Computed properties of LaAg3Ga (I4mm)

LaAg3Ga was built from SrAg3Ga (I4mm) by replacing Sr by La.

Our DFT code relaxed the cell in r2SCAN, with our DFT code's soft PAW datasets, plane waves to 500 eV, Gaussian smearing of 0.1 eV. A copy was also relaxed with PBEsol (our DFT code).

Computing times, on virtual CPUs of a shared AMD EPYC server
Method | k-points | One run
r2SCAN (our DFT code) | 8×8×8 | 46 s on 1 CPU
r2SCAN (VASP) | 8×8×8 | not given
PBEsol (our DFT code) | 8×8×8 | 32 s on 1 CPU
r2SCAN+SOC (our DFT code) | 8×8×8 | 1.9 min on 1 CPU
MS1 (VASP) | 8×8×8 | not given
HSE06 (our DFT code) | 7×7×7 | 96 s on 4 CPUs
One run is the wall time to compute the 5-atom cell from scratch, at fixed geometry with those k-points, plus any analysis of its bands, orbitals and charges, which differs between methods.

The cell's proportions changed by 30% as it relaxed. The plasma energy is the unscreened one, from the bands' slopes on the Fermi surface, which was sampled on a fine grid of its own, and not on the k-mesh. It is not the plasmon's energy, which is shifted by transitions between bands. Among metals that have been measured, Drude fits to optical data mostly come within 10% of such values for simple and noble metals. They are up to about 40% lower for transition metals and their compounds, and lower still for strongly correlated ones. The mean over directions is a root mean square. The product ρλ of resistivity and mean free path follows from the Fermi surface alone, which was sampled on a fine grid of its own, and not on the k-mesh. It assumes one mean free path λ for all electrons, and gives neither ρ nor λ by itself. The smaller it is, the less resistivity a thin film's or wire's surfaces add. As a guide to real films it is rough: among metals that have been measured, fits to resistivity against thickness match it for some, and are larger for most, at times tenfold. The mean over directions is a harmonic one.

The crystal is tetragonal (I4mm). Its primitive cell in extended XYZ format, in Å:
5
Lattice="0 -4.2957 0 -4.2957 0 0 2.1478 -2.1478 -5.892" pbc="T T T"
Ga 0 -4.296 -4.538
La -2.148 -2.148 -5.841
Ag -2.148 -2.148 -1.238
Ag -2.148 -4.296 -3.031
Ag 0 -2.148 -3.031

Method | Formation energy (eV/atom) | Volume per atom (Å³) | Drude plasma energy (mean over directions), in eV | Resistivity times mean free path, ρλ (mean over directions), in 10⁻¹⁶ Ω m²
r2SCAN | −0.279 | 21.74 | 4.77 | 12.3
PBEsol | −0.269 | 20.92 | 4.74 | 12.1

It has no band gap in r2SCAN. It has none in HSE06 either. The machine-learned potential PET-OMAD-S has no result, as it relaxes the parent to another structure.

At 0 K, PBEsol finds no imaginary vibration in a supercell of 135 atoms.